Relaxed structures: YSc2N3

Biaxial strain was applied to YSc2N3 in the (0001) plane. Positive strain is tensile. Indices refer to the conventional cell of the ordered crystal (P-3m1). On the cubic axes of the simpler crystal in which Sc and Y aren't told apart, (0001) is of the type {111}. The atoms and the rest of the lattice relaxed, so that the only stress is the imposed one.

YSc2N3 (P-3m1), -0.5% biaxial strain in the (0001) plane, relaxed in PBEsol (VASP):
{"group": "P-3m1", "cell": {"a": 3.24, "c": 15.987}, "sites": [["N", "2c", 0, 0, 0.2397], ["N", "2d", "1/3", "2/3", 0.42], ["N", "2d", "1/3", "2/3", 0.9201], ["Sc", "1a", 0, 0, 0], ["Sc", "1b", 0, 0, 0.5], ["Sc", "2d", "1/3", "2/3", 0.1597], ["Y", "2d", "1/3", "2/3", 0.6701]]}

YSc2N3 (P-3m1), +0.5% biaxial strain in the (0001) plane, relaxed in PBEsol (VASP):
{"group": "P-3m1", "cell": {"a": 3.272, "c": 15.91}, "sites": [["N", "2c", 0, 0, 0.2399], ["N", "2d", "1/3", "2/3", 0.4199], ["N", "2d", "1/3", "2/3", 0.9201], ["Sc", "1a", 0, 0, 0], ["Sc", "1b", 0, 0, 0.5], ["Sc", "2d", "1/3", "2/3", 0.1597], ["Y", "2d", "1/3", "2/3", 0.6701]]}

YSc2N3 (P-3m1), +1% biaxial strain in the (0001) plane, relaxed in PBEsol (VASP):
{"group": "P-3m1", "cell": {"a": 3.289, "c": 15.872}, "sites": [["N", "2c", 0, 0, 0.2399], ["N", "2d", "1/3", "2/3", 0.4199], ["N", "2d", "1/3", "2/3", 0.9201], ["Sc", "1a", 0, 0, 0], ["Sc", "1b", 0, 0, 0.5], ["Sc", "2d", "1/3", "2/3", 0.1597], ["Y", "2d", "1/3", "2/3", 0.6701]]}

YSc2N3 (P-3m1), +1% biaxial strain in the (0001) plane, other dimensions held, relaxed in PBEsol (VASP):
{"group": "P-3m1", "cell": {"a": 3.289, "c": 15.949}, "sites": [["N", "2c", 0, 0, 0.24], ["N", "2d", "1/3", "2/3", 0.4199], ["N", "2d", "1/3", "2/3", 0.92], ["Sc", "1a", 0, 0, 0], ["Sc", "1b", 0, 0, 0.5], ["Sc", "2d", "1/3", "2/3", 0.1598], ["Y", "2d", "1/3", "2/3", 0.6701]]}
